Relaxed structures: MgFeO2

One point defect at a time was put into MgFeO2: Fe-on-Mg antisite; O interstitial. The perfect cell has 28 atoms. Its lattice was held, and the atoms relaxed.

A neutral Fe-on-Mg antisite in MgFeO2 (R-3m), 28-atom cell, spin-polarized, relaxed in PBE (VASP):
{"group": "R-3", "cell": {"a": 7.901, "c": 15.138}, "sites": [["Fe", "3a", 0, 0, 0], ["Fe", "3b", 0, 0, 0.5], ["Fe", "18f", 0.0489, 0.8331, 0.6641], ["Mg", "18f", 0.0445, 0.8068, 0.1645], ["O", "6c", 0, 0, 0.2388], ["O", "18f", 0.0465, 0.8076, 0.9152], ["O", "18f", 0.0529, 0.8042, 0.4208]]}

A neutral O interstitial in MgFeO2 (R-3m), 28-atom cell, spin-polarized, relaxed in PBE (VASP):
{"group": "R3", "cell": {"a": 7.901, "c": 15.138}, "sites": [["Fe", "3a", 0, 0, 0.5727], ["Fe", "9b", 0.065, 0.8205, 0.2396], ["Fe", "9b", 0.1514, 0.4334, 0.5693], ["Mg", "3a", 0, 0, 0.0829], ["Mg", "9b", 0.0436, 0.8088, 0.7379], ["Mg", "9b", 0.1444, 0.4341, 0.0704], ["O", "3a", 0, 0, 0.3244], ["O", "3a", 0, 0, 0.801], ["O", "3a", 0, 0, 0.9595], ["O", "9b", 0.0318, 0.6082, 0.6602], ["O", "9b", 0.0536, 0.8155, 0.4869], ["O", "9b", 0.1269, 0.4316, 0.3218], ["O", "9b", 0.1395, 0.4282, 0.8169]]}
